Monoclinic La2GeCN4F2 from first principles

La2GeCN4F2 was derived from LaCN2F (Cmcm) by replacing 50% of the C by Ge in an ordered pattern.

Method
Our DFT code relaxed the cell in r2SCAN, with our DFT code's soft PAW datasets, plane waves to 500 eV, Gaussian smearing of 0.02 eV. That geometry also served for the hybrid HSE06 (our DFT code). A copy was also relaxed with PBEsol (our DFT code).

Computing times, on virtual CPUs of a shared AMD EPYC server
Method | k-points | One run
r2SCAN (our DFT code) | 8×8×4 | 92 s on 1 CPU
PBEsol (our DFT code) | 8×8×4 | 40 s on 1 CPU
SCAN (VASP) | 8×8×4 | not given
HSE06 (our DFT code) | 4×4×2 | 58 s on 1 CPU
DD-RSH-CAM+SOC (our DFT code) | 4×4×2 | 6.3 min on 2 CPUs
One run is the wall time to compute the 10-atom cell from scratch, at fixed geometry with those k-points, plus any analysis of its bands, orbitals and charges, which differs between methods. One run of DD-RSH-CAM+SOC (our DFT code) leaves out the run for its permittivity. Semilocal runs correct the energies, forces and stresses of HSE06 (our DFT code) for a coarse k-mesh, and a single run's time leaves them out.

The cell's proportions changed by 22% as it relaxed. The formation energy's elemental references include diamond-cubic C. The HSE06 k-mesh is coarse, which can put its gap about 0.05 eV off.

Structure
The crystal is monoclinic (C2/m). Its primitive cell in POSCAR format:
La2GeCN4F2
1.0
1.873 -5.1205 0.1784
1.873 5.1205 -0.1784
0 -0.3207 7.7195
Ge C N F La
1 1 4 2 2
Direct
0 0 0
0 0 0.5
0.8807 0.1193 0.5333
0.1193 0.8807 0.4667
0.1501 0.8499 0.071
0.8499 0.1501 0.929
0.393 0.607 0.23
0.607 0.393 0.77
0.7283 0.2717 0.2542
0.2717 0.7283 0.7458

Properties
Property | r2SCAN | HSE06 | PBEsol
Band gap (eV) | 2.56 | 3.34 | 2.02
Formation energy (eV/atom) | −1.568 | n/a | −1.412
Volume per atom (Å³) | 14.79 | n/a | 14.33
Bulk modulus (GPa) | n/a | n/a | 59
Harmonic-mean electron mass (m_e) | 0.913 | 0.759 | 0.820
Harmonic-mean hole mass (m_e) | 0.84 | 0.80 | 0.80

In r2SCAN the gap is direct; the valence edge is mainly N p; the conduction edge is mainly Ge p and La d. The hybrid DD-RSH-CAM+SOC in our DFT code disagrees on the band gap, giving 4.27 eV.

Stability
At 0 K, r2SCAN finds it unstable, with imaginary vibration at the zone centre (down to 28i cm⁻¹).